Relaxed structures: Pd4In3Al

In Pd4In3Al, one In atom in 12 was replaced by Zn or Cd. All runs used one cell of 32 atoms, in which the atoms and the lattice relaxed.

Pd4In3Al (R3), relaxed in r2SCAN:
{"group": "R3", "cell": {"a": 7.347, "c": 8.754}, "sites": [["Al", "3a", 0, 0, 0.2907], ["In", "9b", 0.0436, 0.2695, 0.748], ["Pd", "3a", 0, 0, 0.9983], ["Pd", "9b", 0.1058, 0.7012, 0.1721]]}

Pd4In3Al (R3), relaxed in PBEsol:
{"group": "R3", "cell": {"a": 7.304, "c": 8.7}, "sites": [["Al", "3a", 0, 0, 0.2907], ["In", "9b", 0.0433, 0.2691, 0.7479], ["Pd", "3a", 0, 0, 0.9981], ["Pd", "9b", 0.1052, 0.7013, 0.1723]]}

Pd4In3Al (R3), relaxed in HSE06:
{"group": "R3", "cell": {"a": 7.357, "c": 8.747}, "sites": [["Al", "3a", 0, 0, 0.2912], ["In", "9b", 0.0444, 0.2695, 0.7482], ["Pd", "3a", 0, 0, 0.9995], ["Pd", "9b", 0.1061, 0.7004, 0.1714]]}

Zn substituting for In in Pd4In3Al (R3), 1 in 12, relaxed in r2SCAN:
32
Lattice="0.0178 -0.0034 -8.6873 0.0034 8.4684 2.8991 7.3341 4.2405 -2.9091" pbc="T T T"
In 6.221 5.638 -9.421
Pd 3.703 6.333 -8.678
Pd 7.354 12.673 -8.664
Al 7.333 8.527 -8.319
Pd 1.103 2.809 -7.273
Pd 5.557 4.012 -7.33
Pd 4.802 9.171 -7.255
In 3.021 4.646 -6.496
In 5.516 6.638 -6.508
In 2.55 7.778 -6.499
Zn 6.66 10.995 -6.499
Pd 3.665 2.113 -5.758
Pd 7.327 8.547 -5.791
Al 3.725 10.602 -5.409
Pd 0.725 1.672 -4.382
Pd 4.777 4.895 -4.392
Pd 1.786 6.138 -4.4
Pd 4.376 8.006 -4.386
In 6.177 9.923 -3.651
In 2.519 3.571 -3.6
In 6.687 6.751 -3.623
In 1.804 8.739 -3.608
Al 3.645 6.343 -2.543
Pd 1.068 7.01 -1.556
Pd 1.895 1.89 -1.49
Pd 4.414 3.757 -1.484
Pd 5.545 8.245 -1.516
In 1.828 4.511 -0.721
In 3.009 8.855 -0.702
In 5.506 10.845 -0.67
Al 0.016 8.451 0.367
Pd 0.711 5.912 1.371

Zn substituting for In in Pd4In3Al (R3), 1 in 12, relaxed in PBEsol:
32
Lattice="0.0183 -0.0044 -8.6395 0.0045 8.4185 2.8841 7.2902 4.2162 -2.8931" pbc="T T T"
In 6.188 5.604 -9.368
Pd 3.682 6.294 -8.629
Pd 7.311 12.596 -8.615
Al 7.289 8.474 -8.273
Pd 5.519 3.988 -7.292
Pd 1.101 2.788 -7.235
Pd 4.776 9.112 -7.217
In 3.003 4.622 -6.456
In 5.482 6.596 -6.47
In 2.539 7.731 -6.461
Zn 6.62 10.937 -6.461
Pd 7.283 8.498 -5.757
Pd 3.643 2.1 -5.725
Al 3.704 10.539 -5.378
Pd 0.724 1.668 -4.36
Pd 4.753 4.862 -4.37
Pd 1.77 6.102 -4.376
Pd 4.355 7.964 -4.364
In 2.508 3.55 -3.576
In 6.647 6.715 -3.602
In 1.793 8.685 -3.586
In 6.145 9.864 -3.626
Al 3.626 6.306 -2.529
Pd 1.879 1.878 -1.484
Pd 4.389 3.74 -1.478
Pd 1.065 6.964 -1.548
Pd 5.507 8.195 -1.511
In 1.816 4.481 -0.714
In 2.99 8.805 -0.695
In 5.471 10.778 -0.666
Al 0.018 8.4 0.365
Pd 0.71 5.88 1.364

Zn substituting for In in Pd4In3Al (R3), 1 in 12, relaxed in HSE06:
32
Lattice="0.0135 -0.0018 -8.662 0.0009 8.4908 2.8891 7.3531 4.2491 -2.8977" pbc="T T T"
In 6.225 5.65 -9.39
Pd 3.704 6.352 -8.66
Al 7.348 8.552 -8.296
Pd 5.571 4.026 -7.293
Pd 1.092 2.817 -7.245
Pd 4.801 9.191 -7.232
In 3.028 4.655 -6.482
In 5.522 6.66 -6.491
In 2.546 7.798 -6.482
Zn 6.682 11.021 -6.481
Pd 3.675 2.119 -5.752
Pd 0.015 8.462 -5.751
Pd 7.346 8.556 -5.778
Al 3.728 10.631 -5.403
Pd 0.724 1.664 -4.359
Pd 4.778 4.91 -4.371
Pd 1.806 6.156 -4.383
Pd 4.386 8.02 -4.366
In 2.518 3.571 -3.594
In 6.704 6.766 -3.61
In 1.803 8.768 -3.6
In 6.188 9.943 -3.642
Al 3.652 6.361 -2.538
Pd 1.902 1.9 -1.478
Pd 4.419 3.766 -1.476
Pd 1.068 7.03 -1.54
Pd 5.563 8.273 -1.501
In 1.826 4.527 -0.72
In 3.021 8.88 -0.703
In 5.516 10.882 -0.67
Al 0.013 8.469 0.36
Pd 0.714 5.923 1.374

Cd substituting for In in Pd4In3Al (R3), 1 in 12, relaxed in r2SCAN:
32
Lattice="-0.0045 0.0036 -8.7029 -0.0108 8.4937 2.8975 7.3618 4.238 -2.8989" pbc="T T T"
In 6.2 5.659 -9.418
Pd 3.679 6.368 -8.68
Al 7.346 8.507 -8.316
Pd 1.079 2.798 -7.29
Pd 5.534 4.035 -7.291
Pd 4.751 9.158 -7.298
In 2.996 4.645 -6.514
In 5.499 6.652 -6.512
In 2.511 7.807 -6.512
Cd 6.687 11.029 -6.52
Al 3.686 10.624 -5.441
Pd 0.703 1.659 -4.397
Pd 4.776 4.909 -4.397
Pd 1.895 6.13 -4.402
Pd 4.38 8.039 -4.394
In 2.518 3.553 -3.618
In 6.684 6.776 -3.609
In 1.795 8.755 -3.62
In 6.199 9.946 -3.642
Pd 0 4.235 -2.873
Pd 3.668 10.606 -2.888
Al 3.674 6.366 -2.53
Al 7.344 12.727 -2.542
Pd 1.882 1.9 -1.49
Pd 4.361 3.805 -1.505
Pd 1.108 7.047 -1.485
Pd 5.56 8.269 -1.499
In 1.81 4.528 -0.709
In 3.009 8.899 -0.715
In 5.503 10.889 -0.683
Pd 0.003 0.019 -0.006
Pd 0.696 5.919 1.404

Cd substituting for In in Pd4In3Al (R3), 1 in 12, relaxed in PBEsol:
32
Lattice="-0.0031 0.0034 -8.6536 -0.0109 8.4433 2.8813 7.3181 4.213 -2.8836" pbc="T T T"
In 6.168 5.624 -9.363
Pd 3.659 6.331 -8.632
Al 7.303 8.461 -8.27
Pd 5.498 4.011 -7.251
Pd 4.726 9.097 -7.259
Pd 1.076 2.777 -7.248
In 2.978 4.621 -6.475
In 5.467 6.609 -6.473
In 2.5 7.759 -6.473
Cd 6.644 10.967 -6.482
Al 3.669 10.56 -5.412
Pd 0.703 1.656 -4.374
Pd 4.749 4.875 -4.374
Pd 1.874 6.095 -4.378
Pd 4.357 7.994 -4.371
In 2.507 3.531 -3.595
In 6.645 6.738 -3.588
In 1.782 8.701 -3.597
In 6.165 9.886 -3.622
Pd 0.001 4.213 -2.857
Pd 3.647 10.542 -2.872
Al 3.652 6.327 -2.517
Al 7.303 12.652 -2.529
Pd 1.866 1.889 -1.483
Pd 4.338 3.786 -1.499
Pd 1.103 6.999 -1.481
Pd 5.523 8.221 -1.493
In 1.799 4.498 -0.703
In 2.989 8.848 -0.71
In 5.469 10.822 -0.677
Pd 0.003 0.017 -0.004
Pd 0.695 5.888 1.392

Cd substituting for In in Pd4In3Al (R3), 1 in 12, relaxed in HSE06:
32
Lattice="-0.007 0.0036 -8.6784 -0.0097 8.5165 2.8893 7.38 4.2497 -2.8887" pbc="T T T"
In 6.208 5.671 -9.39
Pd 3.685 6.387 -8.663
Al 7.362 8.529 -8.294
Pd 1.072 2.808 -7.262
Pd 5.553 4.051 -7.26
Pd 4.753 9.182 -7.271
In 3.008 4.655 -6.499
In 5.507 6.674 -6.494
In 2.511 7.825 -6.496
Cd 6.708 11.056 -6.503
Al 7.372 4.247 -5.426
Al 3.695 10.654 -5.433
Pd 0.706 1.655 -4.378
Pd 4.781 4.924 -4.377
Pd 1.91 6.151 -4.382
Pd 4.394 8.052 -4.373
In 2.518 3.558 -3.611
In 6.705 6.792 -3.596
In 1.799 8.785 -3.611
In 6.211 9.968 -3.632
Pd -0.001 4.239 -2.872
Pd 3.678 10.635 -2.89
Al 3.684 6.383 -2.526
Pd 1.891 1.912 -1.479
Pd 4.37 3.813 -1.496
Pd 1.104 7.07 -1.47
Pd 5.58 8.299 -1.485
In 1.811 4.547 -0.71
In 3.023 8.922 -0.716
In 5.514 10.925 -0.682
Pd 0.003 0.019 -0.015
Pd 0.701 5.927 1.411
